Computed properties of K2GeBr4 (C2/m)

K2GeBr4 was derived from K2SnBr4 (C2/m) by replacing Sn by Ge.

The geometry is from HSE06 (our DFT code, 420 eV cutoff) under symmetry constraints. Single-point runs followed with G0W0@PBEsol (VASP). Values from r2SCAN (our DFT code) follow a separate relaxation.

Computing times, on virtual CPUs of a shared AMD EPYC server
Method | k-points | One run
HSE06 (our DFT code) | 6×6×3 | 73 s on 2 CPUs
r2SCAN (our DFT code) | 6×6×3 | 50 s on 1 CPU
TPSS (VASP) | 6×6×3 | not given
r2SCANh (VASP) | 4×4×2 | not given
G0W0@PBEsol (VASP) | 4×4×2 | not given
evGW0@r2SCAN (VASP) | 4×4×2 | not given
G0W0+BSE (VASP) | 6×6×3 | not given
One run is the wall time to compute the 7-atom cell from scratch, at fixed geometry with those k-points, plus any analysis of its bands, orbitals and charges, which differs between methods. The time of a method with +BSE in its name includes its semilocal bands and screening, but not the run whose gap it borrows.

The G0W0@PBEsol gap is rough, as its basis and k-mesh aren't fully converged. The formation energy's elemental references include the Br2 molecule.

The crystal is monoclinic (C2/m). Its primitive cell in JSON:
{"lattice_angstrom": [[6.9939, -2.1202, -0.1881], [6.9939, 2.1202, -0.1881], [-4.0601, 0.0, 7.9321]], "species": ["K", "K", "Br", "Br", "Br", "Br", "Ge"], "fractional": [[0.3508, 0.3508, 0.3191], [0.6492, 0.6492, 0.6809], [0.0535, 0.0535, 0.3441], [0.9465, 0.9465, 0.6559], [0.3474, 0.3474, 0.9348], [0.6526, 0.6526, 0.0652], [0.0, 0.0, 0.0]]}

Property | Method and value
Band gap (eV) | HSE06 gives 3.16, G0W0@PBEsol gives 3.73, r2SCAN gives 2.62
Formation energy (eV/atom) | HSE06 gives −1.349, r2SCAN gives −1.468
Volume per atom (Å³) | HSE06 gives 33.14, r2SCAN gives 32.02
Harmonic-mean hole mass (m_e) | r2SCAN gives 1.11

In HSE06 the gap is indirect. The self-consistent evGW0@r2SCAN in the program VASP gives a band gap of 4.09 eV. LDA in the program GPAW disagrees on the volume per atom, giving 28.80 Å³. Excitons were added by the Bethe-Salpeter equation (G0W0+BSE, in VASP), on r2SCAN bands moved rigidly to the gap of G0W0@PBEsol. In tests, such excitons' binding energies lay 10 to 90% above those of published calculations. The ions are held still. In a polar crystal their screening weakens the real binding, at times severalfold if it is well under 1 eV. The equation's k-mesh and limited bands can put its refractive index 5% off, or 10% near the absorption edge. Too narrow a borrowed gap puts the excitons too low by as much, and an index too high. In G0W0+BSE, the lowest direct exciton's binding energy is 0.61 eV and the mean refractive index at 589 nm is 2.13. The binding energy counts from the smallest direct gap, and that exciton is dark or weak.

At 0 K, HSE06 finds it unstable, with imaginary vibration at the zone centre (down to 67i cm⁻¹).